Relaxed structures: VMn

Films of VMn with (110) faces were cut to different thicknesses. Each has the bulk's composition, and bare surfaces. The in-plane lattice was held at the bulk's, and all atoms relaxed.

The (110) surface of VMn (Pm-3m), 4.1 Å film, relaxed in PBE (GPAW) (doubtful):
4
Lattice="2.8779 0 0 0 4.07 0 0 0 15.0306" pbc="T T F"
V 1.439 0 6.537
Mn 0 2.035 6.66
Mn 0 0 8.37
V 1.439 2.035 8.494

The (110) surface of VMn (Pm-3m), 6.1 Å film, relaxed in PBE (GPAW) (doubtful):
6
Lattice="2.8779 0 0 0 4.07 0 0 0 17.0612" pbc="T T F"
V 1.439 0 6.508
Mn 0 2.035 6.604
Mn 0 0 8.531
V 1.439 2.035 8.531
Mn 0 2.035 10.457
V 1.439 0 10.553

The (110) surface of VMn (Pm-3m), 8.1 Å film, relaxed in PBE (GPAW) (doubtful):
8
Lattice="2.8779 0 0 0 4.07 0 0 0 19.0917" pbc="T T F"
V 1.439 0 6.495
Mn 0 2.035 6.622
Mn 0 0 8.523
V 1.439 2.035 8.51
V 1.439 0 10.582
Mn 0 2.035 10.568
Mn 0 0 12.47
V 1.439 2.035 12.597

The (110) surface of VMn (Pm-3m), 10.2 Å film, relaxed in PBE (GPAW) (doubtful):
10
Lattice="2.8779 0 0 0 4.07 0 0 0 21.1223" pbc="T T F"
V 1.439 0 6.499
Mn 0 2.035 6.624
Mn 0 0 8.523
V 1.439 2.035 8.51
V 1.439 0 10.561
Mn 0 2.035 10.561
Mn 0 0 12.6
V 1.439 2.035 12.613
Mn 0 2.035 14.499
V 1.439 0 14.623
